Orthorhombic Co2TiO5 from first principles

The starting structure is that of Fe2TiO5 (Cmcm), with Fe replaced by Co.

Method
VASP relaxed the atoms and the lattice in PBE+U, with PBE PAW potentials (O, Ti_pv, Co), a 520 eV cutoff, Gaussian smearing of 0.05 eV, U = 3.32 eV on Co d and 7×7×2 k-points along the computed cell's own vectors. r2SCAN was run once at that geometry, with no U, from the same starting spins. The spins are collinear and spin–orbit coupling is left out, so no moment has an orbital part. An atom's moment is the part within a sphere round it, so the atoms' moments needn't add up to the cell's.

Computing times, on virtual CPUs of a shared Intel Xeon server
Method | k-points | Work | Runs | Total CPU time
PBE+U (VASP) | 7×7×2 | 1 cell of 16 atoms, relaxed | 20 | 3.9 h
r2SCAN (VASP) | 7×7×2 | 1 cell of 16 atoms, fixed geometry | 1 | 26 min
A total includes any relaxation, mostly from another method's geometry, and further runs for band edges, spin states, other properties or references, whose cells and meshes can differ.

The PBE+U formation energy is against the pure elements, each relaxed by the same method but with no U on Co. It includes the fitted corrections of Wang et al. (2021) that the Materials Project uses: −0.687 eV for each O and −1.638 eV for each Co. In a test on known compounds, such values lay typically 0.05 eV per atom from measured enthalpies, and over 0.18 in one case of ten. It doesn't show whether the crystal is stable against other compounds.

Structure
The crystal is orthorhombic (Cmcm). Its 16-atom cell in extended XYZ format, in Å:
16
Lattice="1.8782 -4.653 0 1.8782 4.653 0 0 0 9.4786" pbc="T T T"
O 1.878 -1.711 5.316
O 1.878 1.711 4.163
O 1.878 1.711 0.576
O 1.878 -1.711 8.902
O 1.878 -4.202 5.868
O 1.878 4.202 3.611
O 1.878 2.472 7.109
O 1.878 -2.472 2.37
O 1.878 4.202 1.128
O 1.878 -4.202 8.35
Ti 1.878 -2.835 7.109
Ti 1.878 2.835 2.37
Co 1.878 -3.328 4.226
Co 1.878 3.328 5.253
Co 1.878 3.328 8.965
Co 1.878 -3.328 0.514

Spin moments in μB, in the same order of atoms:
PBE+U: 0.00 0.00 0.00 0.00 0.00 0.00 0.00 0.00 0.00 0.00 0.00 0.00 0.00 0.00 0.00 0.00
r2SCAN: 0.00 0.00 0.00 0.00 0.00 0.00 0.00 0.00 0.00 0.00 0.00 0.00 0.00 0.00 0.00 0.00

Results
Net spin moment of the 16-atom cell: PBE+U gives 0.00 μB, r2SCAN gives 0.00 μB
Formation energy: PBE+U gives −2.043 eV/atom
Volume: PBE+U gives 10.35 Å³ per atom

In PBE+U the state given has no atom with a moment of 0.1 μB or more, and a gap at the computed k-points. Its spins started with sizes of 0.6 μB on Ti and 0.6 μB on Co. The crystal was first relaxed from a start with parallel spins, and two other patterns of signs were then tried at that geometry. Both ended with much the same moments as the first. An order that wasn't tried may lie lower. The same was done from high starting moments on Co, which ended 18 meV per atom higher, with up to 3.1 μB on Co. The relaxation kept the symmetry of the atoms and their starting spins. Any distortions of under 0.02 Å were then averaged out.